Computed properties of V7Rh (Im-3m)

The starting structure is a calculated one, made by putting other elements into a structure from the Materials Project or the Crystallography Open Database and relaxing it with the learned potential PET-OMat.

How was it computed?
Our DFT code relaxed the cell in r2SCAN, with our DFT code's soft PAW datasets, plane waves to 500 eV, Gaussian smearing of 0.1 eV. A copy was also relaxed with PBEsol (our DFT code).

Computing times, on virtual CPUs of a shared AMD EPYC server
Method | k-points | One run
r2SCAN (our DFT code) | 9×9×9 | 24 s on 1 CPU
PBEsol (our DFT code) | 9×9×9 | 15 s on 1 CPU
r2SCAN+SOC (our DFT code) | 9×9×9 | 69 s on 1 CPU
r2SCAN-L (VASP) | 9×9×9 | not given
HSE06 (our DFT code) | 7×7×7 | 34 s on 6 CPUs
N12-SX (VASP) | 8×8×8 | not given
PBEsol+DMFT (w2dynamics) | 14×14×14 | not given
One run is the wall time to compute the 8-atom cell from scratch, at fixed geometry with those k-points, plus any analysis of its bands, orbitals and charges, which differs between methods. N12-SX (VASP) takes its exact exchange from every second k-point along each axis. DMFT's k-points and times are for primitive cells, which can have fewer atoms, and one run covers its bands and all the iterations of its loop.

The resistivity is only the part that phonons cause in a perfect, ordered crystal, by the Boltzmann equation with harmonic phonons and no thermal expansion. In tests, half of 74 compounds measured 1.1 to 2 times r2SCAN's value, or 1.2 to 2.1 times PBEsol's, in part from their defects. A quarter measured more, carbides often several times as much, and a few about a third less than was computed. With a mean free path under about 3 nm a real metal's resistivity begins to saturate. That is left out, and may be why PBEsol puts titanium's and vanadium's about 25% high. Vanadium's is 60% high in r2SCAN, which makes its coupling too strong.

Where are the atoms?
{"space_group": "Im-3m (No. 229)", "abc_angstrom": [5.952, 5.952, 5.952], "angles": [90, 90, 90], "sites": [["V", "6b", 0, 0, 0.5], ["V", "8c", 0.25, 0.25, 0.25], ["Rh", "2a", 0, 0, 0]]}

What is known of its stability?
At 0 K, r2SCAN finds no imaginary vibration in a supercell of 64 atoms.

What does the calculation predict?
Property | Method and value
Formation energy (eV/atom) | r2SCAN gives −0.195, PBEsol gives −0.182
Volume per atom (Å³) | r2SCAN gives 13.18, PBEsol gives 12.90
Resistivity from phonons at 300 K (mean over directions), in μΩ cm | r2SCAN gives 37.9, PBEsol gives 25.4
Bulk modulus (GPa) | PBEsol gives 218

It has no band gap in r2SCAN, and the states at the Fermi level are mainly V d. It has none in HSE06 or N12-SX either. Dynamical mean-field theory (PBEsol+DMFT in w2dynamics; U = 4.5 eV and J = 0.67 eV on Rh d; U = 4.9 eV and J = 0.64 eV on V d) describes the paramagnet at 600 K. Such results depend on U and J. The paramagnet is a Fermi liquid. It has a mass enhancement of 1.3 and no large unscreened d moment.